Relaxed structures: Ni2HfGe2

One point defect at a time was put into Ni2HfGe2: Ni vacancy (4-fold site); Ni vacancy (5-fold site). The perfect cell has 40 atoms. Its lattice was held, and the atoms relaxed.

A neutral Ni vacancy (4-fold site) in Ni2HfGe2 (P4/nmm), 40-atom cell, relaxed in r2SCAN:
{"group": "I-4m2", "cell": {"a": 7.529, "c": 20.372}, "sites": [["Ge", "2c", 0, 0.5, 0.25], ["Ge", "2d", 0, 0.5, 0.75], ["Ge", "4e", 0, 0, 0.2472], ["Ge", "8h", 0.2483, 0.2517, 0.25], ["Ge", "8i", 0, 0.2293, 0.0632], ["Ge", "8i", 0, 0.2483, 0.5695], ["Hf", "8i", 0, 0.2514, 0.8832], ["Hf", "8i", 0, 0.2613, 0.3886], ["Ni", "2b", 0, 0, 0.5], ["Ni", "4f", 0, 0.5, 0.5003], ["Ni", "8g", 0.2447, 0.2447, 0.5], ["Ni", "8i", 0, 0.247, 0.6804], ["Ni", "8i", 0, 0.2543, 0.1772]]}

A neutral Ni vacancy (4-fold site) in Ni2HfGe2 (P4/nmm), 40-atom cell, relaxed in PBEsol:
{"group": "I-4m2", "cell": {"a": 7.51, "c": 20.249}, "sites": [["Ge", "2c", 0, 0.5, 0.25], ["Ge", "2d", 0, 0.5, 0.75], ["Ge", "4e", 0, 0, 0.2465], ["Ge", "8h", 0.2477, 0.2523, 0.25], ["Ge", "8i", 0, 0.2258, 0.0621], ["Ge", "8i", 0, 0.2489, 0.5694], ["Hf", "8i", 0, 0.2523, 0.8815], ["Hf", "8i", 0, 0.2613, 0.3877], ["Ni", "2b", 0, 0, 0.5], ["Ni", "4f", 0, 0.5, 0.0003], ["Ni", "8g", 0.2441, 0.2441, 0.5], ["Ni", "8i", 0, 0.2458, 0.6804], ["Ni", "8i", 0, 0.2549, 0.1762]]}

A neutral Ni vacancy (5-fold site) in Ni2HfGe2 (P4/nmm), 40-atom cell, relaxed in r2SCAN:
{"group": "I4mm", "cell": {"a": 7.529, "c": 20.372}, "sites": [["Ge", "2a", 0, 0, 0.4235], ["Ge", "2a", 0, 0, 0.9298], ["Ge", "4b", 0, 0.5, 0.4323], ["Ge", "8c", 0.2491, 0.2491, 0.0682], ["Ge", "8d", 0, 0.2416, 0.2569], ["Ge", "8d", 0, 0.2521, 0.747], ["Hf", "2a", 0, 0, 0.1151], ["Hf", "2a", 0, 0, 0.6145], ["Hf", "4b", 0, 0.5, 0.117], ["Hf", "8c", 0.2492, 0.2492, 0.8838], ["Ni", "2a", 0, 0, 0.8174], ["Ni", "4b", 0, 0.5, 0.3209], ["Ni", "8c", 0.2426, 0.2426, 0.18], ["Ni", "8d", 0, 0.2456, 0.4994], ["Ni", "8d", 0, 0.2498, 0.9993]]}

A neutral Ni vacancy (5-fold site) in Ni2HfGe2 (P4/nmm), 40-atom cell, relaxed in PBEsol:
{"group": "I4mm", "cell": {"a": 7.51, "c": 20.249}, "sites": [["Ge", "2a", 0, 0, 0.4218], ["Ge", "2a", 0, 0, 0.93], ["Ge", "4b", 0, 0.5, 0.4326], ["Ge", "8c", 0.25, 0.25, 0.068], ["Ge", "8d", 0, 0.2407, 0.2579], ["Ge", "8d", 0, 0.2527, 0.7469], ["Hf", "2a", 0, 0, 0.1156], ["Hf", "2a", 0, 0, 0.617], ["Hf", "4b", 0, 0.5, 0.118], ["Hf", "8c", 0.2485, 0.2485, 0.8824], ["Ni", "2a", 0, 0, 0.8175], ["Ni", "4b", 0, 0.5, 0.3213], ["Ni", "8c", 0.2415, 0.2415, 0.1799], ["Ni", "8d", 0, 0.2445, 0.4987], ["Ni", "8d", 0, 0.2498, 0.9995]]}
